Relaxed structures: Ba2Bi2O5

Hydrostatic pressure was applied to Ba2Bi2O5. The atoms and the lattice relaxed at each pressure.

Ba2Bi2O5 (P21/c), at 1.5 GPa, relaxed in r2SCAN (VASP):
{"group": "P2_1/c", "cell": {"a": 7.324, "b": 7.541, "c": 6.052, "beta": 100.45}, "sites": [["Ba", "4e", 0.3666, 0.0773, 0.225], ["Bi", "4e", 0.1269, 0.6226, 0.2219], ["O", "2a", 0, 0, 0], ["O", "4e", 0.3093, 0.0884, 0.7397], ["O", "4e", 0.3139, 0.7363, 0.9619]]}

Ba2Bi2O5 (P21/c), at 1.5 GPa, relaxed in PBEsol (VASP):
{"group": "P2_1/c", "cell": {"a": 7.268, "b": 7.44, "c": 6.055, "beta": 101.78}, "sites": [["Ba", "4e", 0.3674, 0.0768, 0.2212], ["Bi", "4e", 0.1234, 0.6241, 0.2191], ["O", "2a", 0, 0, 0], ["O", "4e", 0.31, 0.09, 0.7523], ["O", "4e", 0.3114, 0.7278, 0.9631]]}

Ba2Bi2O5 (P21/c), at 3 GPa, relaxed in r2SCAN (VASP):
{"group": "P2_1/c", "cell": {"a": 7.248, "b": 7.528, "c": 5.97, "beta": 100.24}, "sites": [["Ba", "4e", 0.367, 0.0779, 0.226], ["Bi", "4e", 0.1253, 0.6245, 0.2174], ["O", "2a", 0, 0, 0], ["O", "4e", 0.305, 0.0892, 0.7247], ["O", "4e", 0.3181, 0.7417, 0.9626]]}

Ba2Bi2O5 (P21/c), at 3 GPa, relaxed in PBEsol (VASP):
{"group": "P2_1/c", "cell": {"a": 7.182, "b": 7.443, "c": 5.947, "beta": 101.35}, "sites": [["Ba", "4e", 0.368, 0.0775, 0.2224], ["Bi", "4e", 0.1219, 0.6266, 0.2135], ["O", "2a", 0, 0, 0], ["O", "4e", 0.3043, 0.0912, 0.7322], ["O", "4e", 0.3177, 0.7355, 0.9636]]}

Ba2Bi2O5 (P21/c), at 4.5 GPa, relaxed in r2SCAN (VASP):
{"group": "P2_1/c", "cell": {"a": 7.185, "b": 7.503, "c": 5.918, "beta": 100.27}, "sites": [["Ba", "4e", 0.3676, 0.0782, 0.226], ["Bi", "4e", 0.1235, 0.6262, 0.2143], ["O", "2a", 0, 0, 0], ["O", "4e", 0.3015, 0.0898, 0.7163], ["O", "4e", 0.3206, 0.7442, 0.963]]}

Ba2Bi2O5 (P21/c), at 4.5 GPa, relaxed in PBEsol (VASP):
{"group": "P2_1/c", "cell": {"a": 7.104, "b": 7.433, "c": 5.87, "beta": 100.92}, "sites": [["Ba", "4e", 0.3688, 0.0778, 0.2239], ["Bi", "4e", 0.1207, 0.629, 0.2095], ["O", "2a", 0, 0, 0], ["O", "4e", 0.2987, 0.0921, 0.7128], ["O", "4e", 0.3234, 0.7428, 0.9647]]}
